Relaxed structures: CoNi3Si8

One point defect at a time was put into CoNi3Si8: Si vacancy; Co-on-Si antisite; Ni vacancy. The perfect cell has 24 atoms. Its lattice was held, and the atoms relaxed.

A neutral Co-on-Si antisite in CoNi3Si8 (Pm-3m), 24-atom cell, spin-polarized, relaxed in PBEsol (VASP):
{"group": "R3m", "cell": {"a": 7.574, "c": 18.553}, "sites": [["Co", "3a", 0, 0, 0.0033], ["Co", "3a", 0, 0, 0.5007], ["Co", "3a", 0, 0, 0.8751], ["Ni", "9b", 0.0006, 0.5003, 0], ["Ni", "9b", 0.1712, 0.3424, 0.8321], ["Si", "3a", 0, 0, 0.124], ["Si", "3a", 0, 0, 0.3767], ["Si", "3a", 0, 0, 0.6241], ["Si", "9b", 0.0121, 0.506, 0.6227], ["Si", "9b", 0.1679, 0.3359, 0.7079], ["Si", "9b", 0.1683, 0.3366, 0.2081], ["Si", "9b", 0.1698, 0.3395, 0.4612]]}
